Relaxed structures: TiPdSi2

Films of TiPdSi2 with (010) faces were cut to different thicknesses. Each has the bulk's composition, and bare surfaces. Indices refer to the conventional cell of the ordered crystal (Pmc21). The in-plane lattice was held at the bulk's, and all atoms relaxed.

The (010) surface of TiPdSi2 (Pmc21), 4.8 Å film, relaxed in PBEsol (VASP):
8
Lattice="6.5255 0 0 0 3.7283 0 0 0 16.8843" pbc="T T F"
Si 0.272 1.864 6.458
Pd 1.931 0 6.891
Si 6.277 0 7.907
Ti 4.571 1.864 7.872
Si 3.014 0 8.977
Ti 1.308 1.864 9.013
Pd 5.194 0 9.994
Si 3.535 1.864 10.426

The (010) surface of TiPdSi2 (Pmc21), 9.5 Å film, relaxed in PBEsol (VASP):
16
Lattice="6.5255 0 0 0 3.7283 0 0 0 21.6428" pbc="T T F"
Si 0.219 1.864 6.415
Pd 1.84 0 6.883
Si 6.211 0 7.898
Ti 4.54 1.864 7.885
Si 3.046 0 8.895
Ti 1.238 1.864 9.022
Pd 5.419 0 10.191
Si 3.588 1.864 10.348
Si 0.326 1.864 11.295
Pd 2.156 0 11.452
Ti 4.501 1.864 12.62
Si 6.308 0 12.747
Si 2.948 0 13.745
Ti 1.277 1.864 13.758
Pd 5.103 0 14.76
Si 3.481 1.864 15.228

The (010) surface of TiPdSi2 (Pmc21), 14.3 Å film, relaxed in PBEsol (VASP):
24
Lattice="6.5255 0 0 0 3.7283 0 0 0 26.4012" pbc="T T F"
Si 0.184 1.864 6.413
Pd 1.818 0 6.885
Si 6.18 0 7.898
Ti 4.502 1.864 7.89
Si 3.027 0 8.905
Ti 1.207 1.864 8.992
Pd 5.423 0 10.215
Si 3.614 1.864 10.365
Si 0.355 1.864 11.282
Pd 2.144 0 11.403
Si 6.25 0 12.719
Ti 4.448 1.864 12.679
Si 2.988 0 13.682
Ti 1.186 1.864 13.723
Pd 5.407 0 14.998
Si 3.618 1.864 15.12
Si 0.352 1.864 16.036
Pd 2.161 0 16.187
Ti 4.47 1.864 17.409
Si 6.29 0 17.496
Si 2.917 0 18.503
Ti 1.239 1.864 18.511
Pd 5.081 0 19.516
Si 3.446 1.864 19.989
